Relaxed structures: Mg2AgAlTe4

In Mg2AgAlTe4, every Ag atom was replaced by Na or Au. Each began in the structure of Mg2AgAlTe4, and the atoms and the lattice relaxed within its symmetry.

Mg2AgAlTe4 (I-42m), relaxed in PBEsol+D3(BJ) (GPAW):
{"group": "I-42m", "cell": {"a": 6.284, "c": 12.325}, "sites": [["Ag", "2a", 0, 0, 0], ["Al", "2b", 0, 0, 0.5], ["Mg", "4d", 0, 0.5, 0.25], ["Te", "8i", 0.2412, 0.2412, 0.6198]]}

Mg2NaAlTe4 (I-42m), relaxed in PBEsol+D3(BJ) (GPAW) (doubtful: it relaxed to a cell whose proportions differ from the given one's by over 8%):
{"group": "I-42m", "cell": {"a": 6.815, "c": 10.942}, "sites": [["Al", "2b", 0, 0, 0.5], ["Mg", "4d", 0, 0.5, 0.25], ["Na", "2a", 0, 0, 0], ["Te", "8i", 0.2262, 0.2262, 0.6274]]}

Mg2AuAlTe4 (I-42m), relaxed in PBEsol+D3(BJ) (GPAW):
{"group": "I-42m", "cell": {"a": 6.246, "c": 12.389}, "sites": [["Al", "2b", 0, 0, 0.5], ["Au", "2a", 0, 0, 0], ["Mg", "4d", 0, 0.5, 0.25], ["Te", "8i", 0.2426, 0.2426, 0.6194]]}

Mg2NaAlTe4 (I-42m), held on the lattice of Mg2AgAlTe4, relaxed in r2SCAN (our DFT code):
{"group": "I-42m", "cell": {"a": 6.433, "c": 12.476}, "sites": [["Al", "2b", 0, 0, 0.5], ["Mg", "4d", 0, 0.5, 0.25], ["Na", "2a", 0, 0, 0], ["Te", "8i", 0.2278, 0.2278, 0.6254]]}

Mg2NaAlTe4 (I-42m), held on the lattice of Mg2AgAlTe4, relaxed in PBEsol (our DFT code):
{"group": "I-42m", "cell": {"a": 6.364, "c": 12.478}, "sites": [["Al", "2b", 0, 0, 0.5], ["Mg", "4d", 0, 0.5, 0.25], ["Na", "2a", 0, 0, 0], ["Te", "8i", 0.2287, 0.2287, 0.6253]]}

Mg2NaAlTe4 (I-42m), held on the lattice of Mg2AgAlTe4, relaxed in PBEsol+D3(BJ) (GPAW):
{"group": "I-42m", "cell": {"a": 6.284, "c": 12.323}, "sites": [["Al", "2b", 0, 0, 0.5], ["Mg", "4d", 0, 0.5, 0.25], ["Na", "2a", 0, 0, 0], ["Te", "8i", 0.2305, 0.2305, 0.6252]]}
